Relaxed structures: Be3Ga

One point defect at a time was put into Be3Ga: Ga vacancy; Be-on-Ga antisite. The perfect cell has 48 atoms. Its lattice was held, and the atoms relaxed.

A neutral Ga vacancy in Be3Ga (P-6m2), 48-atom cell, relaxed in PBEsol (doubtful):
{"group": "P-62m", "cell": {"a": 8.49, "c": 8.447}, "sites": [["Be", "1a", 0, 0, 0], ["Be", "2c", "1/3", "2/3", 0], ["Be", "3f", 0, 0.4959, 0], ["Be", "6i", 0, 0.3286, 0.2083], ["Be", "6i", 0, 0.8336, 0.21], ["Be", "6j", 0.1646, 0.8308, 0], ["Be", "12l", 0.1667, 0.6647, 0.2078], ["Ga", "2d", "1/3", "2/3", 0.5], ["Ga", "3g", 0, 0.498, 0.5], ["Ga", "6k", 0.1586, 0.8399, 0.5]]}

A neutral Be-on-Ga antisite in Be3Ga (P-6m2), 48-atom cell, relaxed in PBEsol (doubtful):
{"group": "P-62m", "cell": {"a": 8.49, "c": 8.447}, "sites": [["Be", "1a", 0, 0, 0], ["Be", "1b", 0, 0, 0.5], ["Be", "2c", "1/3", "2/3", 0], ["Be", "3f", 0, 0.5009, 0], ["Be", "6i", 0, 0.3351, 0.2066], ["Be", "6i", 0, 0.8358, 0.2105], ["Be", "6j", 0.1655, 0.8339, 0], ["Be", "12l", 0.1667, 0.6672, 0.2072], ["Ga", "2d", "1/3", "2/3", 0.5], ["Ga", "3g", 0, 0.4999, 0.5], ["Ga", "6k", 0.1618, 0.3238, 0.5]]}
